Crystal record: PbZn3S4 (P-43m)

PbZn3S4 was derived from MgZn3S4 (P-43m) by replacing Mg by Pb.

The geometry is from r2SCAN (VASP, 450 eV cutoff) under symmetry constraints. Single-point runs followed with G0W0@HSE06 (VASP). Values from PBEsol (Quantum ESPRESSO) follow a separate relaxation.

Computing times, on virtual CPUs of a shared Intel Xeon server
Method | k-points | One run
r2SCAN (VASP) | 4×4×4 | not given
PBEsol (Quantum ESPRESSO) | 4×4×4 | 2.8 min on 1 CPU
MS2 (GPAW) | 4×4×4 | not given
MGGAC (VASP) | 4×4×4 | not given
DD-r2SCANH (VASP) | 3×3×3 | not given
HSE06 (VASP) | 3×3×3 | not given
G0W0@HSE06 (VASP) | 2×2×2 | not given
evGW0@PBEsol (VASP) | 2×2×2 | not given
One run is the wall time to compute the 8-atom cell from scratch, at fixed geometry with those k-points, plus any analysis of its bands, orbitals and charges, which differs between methods. One run of DD-r2SCANH (VASP) leaves out the run for its permittivity.

The G0W0@HSE06 gap is rough, as its basis and k-mesh aren't fully converged. Spin-orbit coupling is left out of the properties listed below, though the crystal holds Pb. The formation energy's elemental references include the S8 molecule.

The crystal is cubic (P-43m). Its primitive cell in POSCAR format:
PbZn3S4
1.0
5.6924 0 0
0 5.6924 0
0 0 5.6924
Pb S Zn
1 4 3
Direct
0 0 0
0.2793 0.2793 0.2793
0.2793 0.7207 0.7207
0.7207 0.7207 0.2793
0.7207 0.2793 0.7207
0 0.5 0.5
0.5 0 0.5
0.5 0.5 0

Zn has 4 S at 2.38 Å; Pb has 4 S at 2.75 Å.

Property | r2SCAN | G0W0@HSE06 | PBEsol
Band gap (eV) | 1.03 | 2.14 | 0.61
Formation energy (eV/atom) | −0.722 | n/a | −0.582
Volume per atom (Å³) | 23.06 | n/a | 22.50
Mean static permittivity | n/a | n/a | 11.0
Harmonic-mean electron mass (m_e) | 0.337 | n/a | 0.320
Harmonic-mean hole mass (m_e) | 0.87 | n/a | 0.82

In r2SCAN the gap is indirect; the valence edge is mainly S p and Pb s; the conduction edge is mainly Zn s and S s. The self-consistent evGW0@PBEsol in the program VASP gives a band gap of 1.83 eV. MGGAC in the program VASP disagrees on the harmonic-mean electron mass, giving 0.429 m_e.

At 0 K, PBEsol finds almost no stiffness against one strain.